Relaxed structures: Y2C3N6

In Y2C3N6, a fraction x of the Y atoms was replaced by Bi. Every composition used one cell of 22 atoms with 4 of these sites, and the atoms and the lattice relaxed.

Y3BiC6N12 (R3), relaxed in PBEsol (VASP):
{"group": "R3", "cell": {"a": 6.485, "c": 29.74}, "sites": [["Bi", "3a", 0, 0, 0.6622], ["C", "9b", 0.009, 0.2939, 0.7499], ["C", "9b", 0.0519, 0.6808, 0.9168], ["N", "9b", 0.0052, 0.4302, 0.4549], ["N", "9b", 0.025, 0.6146, 0.9561], ["N", "9b", 0.0776, 0.3359, 0.3784], ["N", "9b", 0.0871, 0.7491, 0.8774], ["Y", "3a", 0, 0, 0.1638], ["Y", "3a", 0, 0, 0.3378], ["Y", "3a", 0, 0, 0.8358]]}

Y3BiC6N12 (R3), relaxed in r2SCAN (VASP):
{"group": "R3", "cell": {"a": 6.516, "c": 29.797}, "sites": [["Bi", "3a", 0, 0, 0.6624], ["C", "9b", 0.0075, 0.2961, 0.75], ["C", "9b", 0.048, 0.6794, 0.9167], ["N", "9b", 0.0049, 0.4247, 0.4549], ["N", "9b", 0.0233, 0.6173, 0.9561], ["N", "9b", 0.0741, 0.3348, 0.3784], ["N", "9b", 0.0814, 0.7437, 0.8774], ["Y", "3a", 0, 0, 0.1639], ["Y", "3a", 0, 0, 0.3375], ["Y", "3a", 0, 0, 0.8358]]}

YBiC3N6 (R3c), relaxed in PBEsol (VASP):
{"group": "R3c", "cell": {"a": 6.568, "c": 29.757}, "sites": [["Bi", "6a", 0, 0, 0.3375], ["C", "18b", 0.0421, 0.3736, 0.9167], ["N", "18b", 0.0742, 0.338, 0.2886], ["N", "18b", 0.0944, 0.3519, 0.8779], ["Y", "6a", 0, 0, 0.1631]]}

YBiC3N6 (R3c), relaxed in r2SCAN (VASP):
{"group": "R3c", "cell": {"a": 6.588, "c": 29.799}, "sites": [["Bi", "6a", 0, 0, 0.3376], ["C", "18b", 0.0384, 0.3639, 0.9167], ["N", "18b", 0.0659, 0.3432, 0.2884], ["N", "18b", 0.094, 0.3471, 0.878], ["Y", "6a", 0, 0, 0.1634]]}

YBi3C6N12 (R3), relaxed in PBEsol (VASP):
{"group": "R3", "cell": {"a": 6.662, "c": 29.693}, "sites": [["Bi", "3a", 0, 0, 0.3389], ["Bi", "3a", 0, 0, 0.6617], ["Bi", "3a", 0, 0, 0.8371], ["C", "9b", 0.0173, 0.2926, 0.7491], ["C", "9b", 0.0619, 0.6885, 0.9175], ["N", "9b", 0.0275, 0.6251, 0.957], ["N", "9b", 0.0885, 0.3604, 0.3772], ["N", "9b", 0.0946, 0.3378, 0.7877], ["N", "9b", 0.1007, 0.75, 0.8777], ["Y", "3a", 0, 0, 0.1633]]}

YBi3C6N12 (R3), relaxed in r2SCAN (VASP):
{"group": "R3", "cell": {"a": 6.705, "c": 29.61}, "sites": [["Bi", "3a", 0, 0, 0.1629], ["Bi", "3a", 0, 0, 0.3388], ["Bi", "3a", 0, 0, 0.6604], ["C", "9b", 0.0336, 0.7365, 0.7482], ["C", "9b", 0.0637, 0.3708, 0.9185], ["N", "9b", 0.0063, 0.4307, 0.5463], ["N", "9b", 0.0147, 0.5766, 0.4549], ["N", "9b", 0.0356, 0.417, 0.9573], ["N", "9b", 0.0635, 0.6927, 0.3753], ["Y", "3a", 0, 0, 0.8365]]}

Bi2C3N6 (R-3c), relaxed in HSE06 (VASP):
{"group": "R-3c", "cell": {"a": 6.828, "c": 29.543}, "sites": [["Bi", "12c", 0, 0, 0.1627], ["C", "18e", 0, 0.2729, 0.75], ["N", "36f", 0.0297, 0.4247, 0.4562]]}

Bi2C3N6 (R-3c), relaxed in PBEsol (VASP):
{"group": "R-3c", "cell": {"a": 6.753, "c": 29.714}, "sites": [["Bi", "12c", 0, 0, 0.162], ["C", "18e", 0, 0.2792, 0.75], ["N", "36f", 0.0219, 0.4222, 0.456]]}

Bi2C3N6 (R-3c), relaxed in r2SCAN (VASP):
{"group": "R-3c", "cell": {"a": 6.788, "c": 29.722}, "sites": [["Bi", "12c", 0, 0, 0.1622], ["C", "18e", 0, 0.2785, 0.75], ["N", "36f", 0.0244, 0.4204, 0.4561]]}
